Relaxed structures: ZnCdIn4Se8

A uniaxial stress strained ZnCdIn4Se8 along [001]. Positive strain is tensile. Indices refer to the conventional cell of the ordered crystal (C2). On the tetragonal axes of the simpler crystal in which Zn and Cd aren't told apart, [001] is of the type <110>. The atoms and the rest of the lattice relaxed, so that the only stress is the imposed one.

ZnCdIn4Se8 (C2), -1% uniaxial strain along [001], relaxed in r2SCAN (VASP):
{"group": "C2", "cell": {"a": 8.239, "b": 11.751, "c": 8.173, "beta": 90.01}, "sites": [["Cd", "2b", 0, 0.5001, 0.5], ["In", "2a", 0, 0.5016, 0], ["In", "2b", 0, 0.9973, 0.5], ["In", "4c", 0.2478, 0.7495, 0.7552], ["Se", "4c", 0.0144, 0.128, 0.7593], ["Se", "4c", 0.0257, 0.639, 0.2463], ["Se", "4c", 0.2418, 0.8735, 0.0201], ["Se", "4c", 0.2479, 0.8607, 0.4793], ["Zn", "2a", 0, 0.9996, 0]]}

ZnCdIn4Se8 (C2), -1% uniaxial strain along [001], relaxed in PBEsol (VASP):
{"group": "C2", "cell": {"a": 8.127, "b": 11.624, "c": 8.065, "beta": 90.02}, "sites": [["Cd", "2b", 0, 0.4996, 0.5], ["In", "2a", 0, 0.4983, 0], ["In", "2b", 0, 0.0028, 0.5], ["In", "4c", 0.2476, 0.2506, 0.2458], ["Se", "4c", 0.0213, 0.8695, 0.2399], ["Se", "4c", 0.0329, 0.3584, 0.7527], ["Se", "4c", 0.2411, 0.1292, 0.9735], ["Se", "4c", 0.2492, 0.1417, 0.5282], ["Zn", "2a", 0, 0.0006, 0]]}

ZnCdIn4Se8 (C2), -0.5% uniaxial strain along [001], relaxed in r2SCAN (VASP):
{"group": "C2", "cell": {"a": 8.243, "b": 11.719, "c": 8.215, "beta": 90.0}, "sites": [["Cd", "2b", 0, 0.5006, 0.5], ["In", "2a", 0, 0.5018, 0], ["In", "2b", 0, 0.9975, 0.5], ["In", "4c", 0.248, 0.7497, 0.7551], ["Se", "4c", 0.0143, 0.1278, 0.7593], ["Se", "4c", 0.0253, 0.6388, 0.2462], ["Se", "4c", 0.2419, 0.8733, 0.0195], ["Se", "4c", 0.248, 0.8606, 0.48], ["Zn", "2a", 0, 0.9997, 0]]}

ZnCdIn4Se8 (C2), -0.5% uniaxial strain along [001], relaxed in PBEsol (VASP):
{"group": "C2", "cell": {"a": 8.13, "b": 11.591, "c": 8.105, "beta": 90.02}, "sites": [["Cd", "2b", 0, 0.4991, 0.5], ["In", "2a", 0, 0.4981, 0], ["In", "2b", 0, 0.0027, 0.5], ["In", "4c", 0.2478, 0.2503, 0.2457], ["Se", "4c", 0.0211, 0.8698, 0.24], ["Se", "4c", 0.0326, 0.3585, 0.7528], ["Se", "4c", 0.2411, 0.1294, 0.974], ["Se", "4c", 0.2493, 0.1418, 0.5273], ["Zn", "2a", 0, 0.0005, 0]]}

ZnCdIn4Se8 (C2), +0.5% uniaxial strain along [001], relaxed in r2SCAN (VASP):
{"group": "C2", "cell": {"a": 8.25, "b": 11.65, "c": 8.297, "beta": 90.01}, "sites": [["Cd", "2b", 0, 0.5015, 0.5], ["In", "2a", 0, 0.5023, 0], ["In", "2b", 0, 0.9978, 0.5], ["In", "4c", 0.2483, 0.7502, 0.7552], ["Se", "4c", 0.014, 0.1272, 0.7592], ["Se", "4c", 0.0247, 0.6386, 0.2459], ["Se", "4c", 0.2421, 0.8729, 0.0185], ["Se", "4c", 0.2482, 0.8604, 0.4816], ["Zn", "2a", 0, 0.9997, 0]]}

ZnCdIn4Se8 (C2), +0.5% uniaxial strain along [001], relaxed in PBEsol (VASP):
{"group": "C2", "cell": {"a": 8.138, "b": 11.523, "c": 8.187, "beta": 90.01}, "sites": [["Cd", "2b", 0, 0.4983, 0.5], ["In", "2a", 0, 0.4975, 0], ["In", "2b", 0, 0.0023, 0.5], ["In", "4c", 0.2482, 0.2499, 0.2455], ["Se", "4c", 0.0208, 0.8703, 0.2401], ["Se", "4c", 0.0319, 0.3587, 0.753], ["Se", "4c", 0.2414, 0.1298, 0.9751], ["Se", "4c", 0.2495, 0.1421, 0.5256], ["Zn", "2a", 0, 0.0004, 0]]}

ZnCdIn4Se8 (C2), +1% uniaxial strain along [001], relaxed in r2SCAN (VASP):
{"group": "C2", "cell": {"a": 8.254, "b": 11.614, "c": 8.339, "beta": 90.01}, "sites": [["Cd", "2b", 0, 0.502, 0.5], ["In", "2a", 0, 0.5026, 0], ["In", "2b", 0, 0.998, 0.5], ["In", "4c", 0.2486, 0.7504, 0.7552], ["Se", "4c", 0.0139, 0.1269, 0.7591], ["Se", "4c", 0.0244, 0.6385, 0.2458], ["Se", "4c", 0.2422, 0.8727, 0.0179], ["Se", "4c", 0.2483, 0.8603, 0.4824], ["Zn", "2a", 0, 0.9997, 0]]}

ZnCdIn4Se8 (C2), +1% uniaxial strain along [001], relaxed in PBEsol (VASP):
{"group": "C2", "cell": {"a": 8.142, "b": 11.489, "c": 8.227, "beta": 90.01}, "sites": [["Cd", "2b", 0, 0.4979, 0.5], ["In", "2a", 0, 0.4973, 0], ["In", "2b", 0, 0.0021, 0.5], ["In", "4c", 0.2484, 0.2496, 0.2454], ["Se", "4c", 0.0207, 0.8706, 0.2401], ["Se", "4c", 0.0315, 0.3588, 0.7531], ["Se", "4c", 0.2414, 0.13, 0.9757], ["Se", "4c", 0.2495, 0.1423, 0.5247], ["Zn", "2a", 0, 0.0004, 0]]}

ZnCdIn4Se8 (C2), +1% uniaxial strain along [001], other dimensions held, relaxed in r2SCAN (VASP):
{"group": "C2", "cell": {"a": 8.247, "b": 11.685, "c": 8.339, "beta": 90.0}, "sites": [["Cd", "2b", 0, 0.5022, 0.5], ["In", "2a", 0, 0.5028, 0], ["In", "2b", 0, 0.9979, 0.5], ["In", "4c", 0.2487, 0.7504, 0.7552], ["Se", "4c", 0.0134, 0.1264, 0.7591], ["Se", "4c", 0.024, 0.6383, 0.2457], ["Se", "4c", 0.2424, 0.8731, 0.0174], ["Se", "4c", 0.2484, 0.8607, 0.4829], ["Zn", "2a", 0, 0.9995, 0]]}

ZnCdIn4Se8 (C2), +1% uniaxial strain along [001], other dimensions held, relaxed in PBEsol (VASP):
{"group": "C2", "cell": {"a": 8.134, "b": 11.557, "c": 8.227, "beta": 90.02}, "sites": [["Cd", "2b", 0, 0.4977, 0.5], ["In", "2a", 0, 0.4972, 0], ["In", "2b", 0, 0.0022, 0.5], ["In", "4c", 0.2484, 0.2496, 0.2454], ["Se", "4c", 0.0202, 0.8711, 0.2402], ["Se", "4c", 0.0312, 0.3591, 0.7531], ["Se", "4c", 0.2415, 0.1296, 0.9762], ["Se", "4c", 0.2496, 0.1419, 0.5242], ["Zn", "2a", 0, 0.0004, 0]]}
